Relaxed structures: Nb4VC5

Biaxial strain was applied to Nb4VC5 in the (11-20) plane. Positive strain is tensile. Indices refer to the conventional cell of the ordered crystal (R-3m). On the cubic axes of the simpler crystal in which V and Nb aren't told apart, (11-20) is of the type {110}. The atoms and the rest of the lattice relaxed, so that the only stress is the imposed one.

Nb4VC5 (R-3m), -1% biaxial strain in the (11-20) plane, relaxed in PBEsol:
{"group": "C2/m", "cell": {"a": 5.334, "b": 3.132, "c": 12.619, "beta": 98.1}, "sites": [["C", "2d", 0, 0.5, 0.5], ["C", "4i", 0.0985, 0, 0.2941], ["C", "4i", 0.1972, 0.5, 0.0894], ["Nb", "4i", 0.1026, 0.5, 0.809], ["Nb", "4i", 0.2003, 0, 0.6017], ["V", "2a", 0, 0, 0]]}

Nb4VC5 (R-3m), +1% biaxial strain in the (11-20) plane, relaxed in PBEsol:
{"group": "C2/m", "cell": {"a": 5.442, "b": 3.091, "c": 12.874, "beta": 98.1}, "sites": [["C", "2d", 0, 0.5, 0.5], ["C", "4i", 0.0977, 0, 0.2945], ["C", "4i", 0.1958, 0.5, 0.0899], ["Nb", "4i", 0.1034, 0.5, 0.8083], ["Nb", "4i", 0.2008, 0, 0.6018], ["V", "2a", 0, 0, 0]]}

Nb4VC5 (R-3m), +2% biaxial strain in the (11-20) plane, relaxed in PBEsol:
{"group": "C2/m", "cell": {"a": 5.496, "b": 3.072, "c": 13.002, "beta": 98.1}, "sites": [["C", "2d", 0, 0.5, 0.5], ["C", "4i", 0.0971, 0, 0.2946], ["C", "4i", 0.1949, 0.5, 0.0902], ["Nb", "4i", 0.1041, 0.5, 0.808], ["Nb", "4i", 0.2012, 0, 0.6018], ["V", "2a", 0, 0, 0]]}

Nb4VC5 (R-3m), +2% biaxial strain in the (11-20) plane, other dimensions held, relaxed in PBEsol:
{"group": "C2/m", "cell": {"a": 5.496, "b": 3.111, "c": 13.002, "beta": 98.1}, "sites": [["C", "2d", 0, 0.5, 0.5], ["C", "4i", 0.0976, 0, 0.2946], ["C", "4i", 0.1957, 0.5, 0.0904], ["Nb", "4i", 0.1035, 0.5, 0.8081], ["Nb", "4i", 0.2009, 0, 0.6017], ["V", "2a", 0, 0, 0]]}
